Computed properties of TaV2Fe3 (P4/mmm)

The starting structure is a calculated one from the Alexandria database (agm005788570).

How was it computed?
r2SCAN: meta-GGA DFT (our DFT code), gave the structure
HSE06: hybrid DFT (our DFT code), at the r2SCAN geometry
PBEsol: plane-wave DFT (our DFT code), relaxed for itself
PET-OMat-S: machine-learned potential, relaxed for itself

Computing times, on virtual CPUs of a shared AMD EPYC server
Method | k-points | One run
r2SCAN (our DFT code) | 12×12×4 | 35 s on 1 CPU
r2SCAN (VASP) | 12×12×4 | not given
PBEsol (our DFT code) | 12×12×4 | 25 s on 1 CPU
mBEEF (VASP) | 12×12×4 | not given
r2SCAN+rVV10 (our DFT code) | 12×12×4 | 22 s on 1 CPU
HSE06 (our DFT code) | 11×11×4 | 52 s on 4 CPUs
PET-OMat-S | n/a | under 1 s on 1 CPU
One run is the wall time to compute the 6-atom cell from scratch, at fixed geometry with those k-points, plus any analysis of its bands, orbitals and charges, which differs between methods.

The properties listed below are for a state with no moment on Fe. HSE06 tends to make a metal's bands too wide and its moments too large, so a GGA is often nearer to measurement. The density of states is a broadened average over interpolated bands, and can be 20% or more from the value at the Fermi level itself.

Where are the atoms?
The crystal is tetragonal (P4/mmm). Its primitive cell in fractional coordinates:
a, b, c = 2.81, 2.81, 9.336 Å; α, β, γ = 90°, 90°, 90°
V 0 0 0.3408
V 0 0 0.6592
Fe 0.5 0.5 0.5
Fe 0.5 0.5 0.2067
Fe 0.5 0.5 0.7933
Ta 0 0 0

What is known of its stability?
At 0 K, PBEsol finds no imaginary vibration at the zone centre. In r2SCAN it is unstable against its elements.

What does the calculation predict?
Property | Method and value
Formation energy (eV/atom) | r2SCAN gives 0.061, PBEsol gives −0.201, PET-OMat-S gives −0.152
Volume per atom (Å³) | r2SCAN gives 12.29, PBEsol gives 12.10, PET-OMat-S gives 12.58
Bulk modulus (GPa) | PBEsol gives 256, PET-OMat-S gives 213
Density of states at E_F (states/eV per atom) | r2SCAN gives 0.56, HSE06 gives 0.19, PBEsol gives 0.84
Shear modulus (GPa) | PBEsol gives 102, PET-OMat-S gives 89
Debye temperature from elasticity (K) | PBEsol gives 458, PET-OMat-S gives 428
Highest phonon at Γ (cm⁻¹) | PBEsol gives 332, PET-OMat-S gives 317

It has no band gap in r2SCAN, and the states at the Fermi level are mainly Fe d and V d. It has none in HSE06 either.